Relaxed structures: LiAlO2

Films of LiAlO2 with (11-20) faces were cut to different thicknesses. Each has the bulk's composition, and bare surfaces. Indices refer to the conventional cell of the ordered crystal (R-3m). On the cubic axes of the simpler crystal in which Li and Al aren't told apart, (11-20) is of the type {110}. The in-plane lattice was held at the bulk's, and all atoms relaxed.

The (11-20) surface of LiAlO2 (R-3m), 4.2 Å film, relaxed in PBE (Quantum ESPRESSO):
12
Lattice="5.0434 0.0007 0 -1.5779 4.6232 0 0 0 15.8296" pbc="T T F"
O 1.15 1.083 6.503
O 2.316 3.541 6.503
Li -0.789 2.312 6.57
Al 2.522 0 6.665
Li 0 0 7.915
O 3.313 1.198 7.915
Al 1.733 2.312 7.915
O 0.152 3.426 7.915
Al 2.522 0 9.165
O 1.15 1.083 9.327
Li -0.789 2.312 9.26
O 2.316 3.541 9.327

The (11-20) surface of LiAlO2 (R-3m), 5.7 Å film, relaxed in PBE (Quantum ESPRESSO):
16
Lattice="5.0434 0.0007 0 -1.5779 4.6232 0 0 0 17.2444" pbc="T T F"
O 1.125 1.05 6.479
O 2.341 3.574 6.479
Li -0.789 2.312 6.618
Al 2.522 0 6.779
Al 1.733 2.312 7.683
Li 0 0 7.795
O 3.253 1.212 7.919
O 0.212 3.412 7.919
O 1.001 1.101 9.326
O 2.465 3.523 9.326
Li -0.789 2.312 9.45
Al 2.522 0 9.561
Al 1.733 2.312 10.466
Li 0 0 10.626
O 3.129 1.262 10.765
O 0.336 3.362 10.765

The (11-20) surface of LiAlO2 (R-3m), 7.1 Å film, relaxed in PBE (Quantum ESPRESSO):
20
Lattice="5.0434 0.0007 0 -1.5779 4.6232 0 0 0 18.6592" pbc="T T F"
O 1.134 1.079 6.504
O 2.332 3.545 6.504
Li -0.789 2.312 6.608
Al 2.522 0 6.715
Li 0 0 7.803
Al 1.733 2.312 7.824
O 3.288 1.163 7.917
O 0.178 3.461 7.917
Al 2.522 0 9.33
O 1.081 1.193 9.33
Li -0.789 2.312 9.33
O 2.385 3.431 9.33
O 3.288 1.163 10.742
O 0.178 3.461 10.742
Al 1.733 2.312 10.835
Li 0 0 10.856
Al 2.522 0 11.944
Li -0.789 2.312 12.051
O 1.134 1.079 12.155
O 2.332 3.545 12.155

The (11-20) surface of LiAlO2 (R-3m), 8.5 Å film, relaxed in PBE (Quantum ESPRESSO):
24
Lattice="5.0434 0.0007 0 -1.5779 4.6232 0 0 0 20.0739" pbc="T T F"
O 1.134 1.074 6.497
O 2.331 3.55 6.497
Li -0.789 2.312 6.619
Al 2.522 0 6.741
Li 0 0 7.783
Al 1.733 2.312 7.786
O 3.279 1.169 7.93
O 0.186 3.455 7.93
O 1.046 1.191 9.31
O 2.42 3.433 9.31
Al 2.522 0 9.409
Li -0.789 2.312 9.371
Li 0 0 10.703
Al 1.733 2.312 10.665
O 3.209 1.121 10.764
O 0.257 3.503 10.764
O 0.975 1.144 12.144
O 2.49 3.48 12.144
Al 2.522 0 12.288
Li -0.789 2.312 12.291
Al 1.733 2.312 13.333
Li 0 0 13.455
O 3.12 1.239 13.577
O 0.345 3.385 13.577
